Tetragonal Sr4Mn4SnGe3 from first principles

This crystal was modelled from SrMnSn (P4/nmm) by replacing 75% of the Sn by Ge in an ordered pattern.

The geometry is from PBEsol (420 eV cutoff) under symmetry constraints. Values from the hybrid HSE06 and the machine-learned potential PET-OMat-S follow a separate relaxation.

Computing times, on virtual CPUs of a shared AMD EPYC server
Method | k-points | One run
PBEsol | 5×5×5 | 2.2 min on 1 CPU
r2SCAN | 5×5×5 | 2 min on 1 CPU
HSE06 | 5×5×5 | 87 s on 16 CPUs
PET-OMat-S | n/a | under 1 s on 1 CPU
PBEsol+DMFT (w2dynamics) | 6×6×6 | not given
One run is the wall time to compute the 12-atom cell from scratch, at fixed geometry with those k-points, plus any analysis of its bands, orbitals and charges, which differs between methods. DMFT's k-points and times are for primitive cells, which can have fewer atoms, and one run covers its bands and all the iterations of its loop.

The formation energy's elemental references include antiferromagnetic fcc Mn. HSE06 tends to make a metal's bands too wide and its moments too large, so a GGA is often nearer to measurement. The density of states is a broadened average over interpolated bands, and can be 20% or more from the value at the Fermi level itself. Bulk Sr4Mn4SnGe3 was computed with parallel spins. At its relaxed geometry under PBEsol, the lower of two antiparallel starts ends about 205 meV per magnetic atom lower, so the moment, gap and stability given are not the ground state's.

Property | PBEsol | HSE06 | PET-OMat-S
Formation energy (eV/atom) | −0.227 | n/a | −0.263
Spin moment per atom (μB) | 1.15 | 1.62 | n/a
Volume per atom (Å³) | 23.61 | n/a | 25.12
Bulk modulus (GPa) | 38 | n/a | 22
Density of states within 0.4 eV of E_F (states/eV per atom) | 0.86 | 0.25 | n/a

It has no band gap in PBEsol. It has none in HSE06 either. Dynamical mean-field theory (PBEsol+DMFT in w2dynamics; U = 6 eV and J = 0.76 eV on Mn d) describes the paramagnet at 600 K. Such results depend on U and J. The paramagnet is a bad metal, in which d electrons of Mn scatter too strongly to form quasiparticles, so it has no mass enhancement. It has unscreened d moments of up to 3.3 μB.

At 0 K, PBEsol finds no imaginary vibration at the zone centre.

The crystal is tetragonal (I4mm). Its primitive cell in fractional coordinates:
a, b, c = 6.214, 6.214, 8.551 Å; α, β, γ = 111.31°, 111.31°, 90°
Mn 0.9724 0.0215 0.9939
Mn 0.5215 0.4724 0.9939
Mn 0.9724 0.4724 0.9939
Mn 0.5215 0.0215 0.9939
Sr 0.9139 0.9139 0.3277
Sr 0.4139 0.4139 0.3277
Sr 0.5786 0.0786 0.6572
Sr 0.0928 0.5928 0.6856
Ge 0.1617 0.1617 0.8233
Ge 0.6617 0.6617 0.8233
Ge 0.855 0.355 0.2101
Sn 0.3347 0.8347 0.1694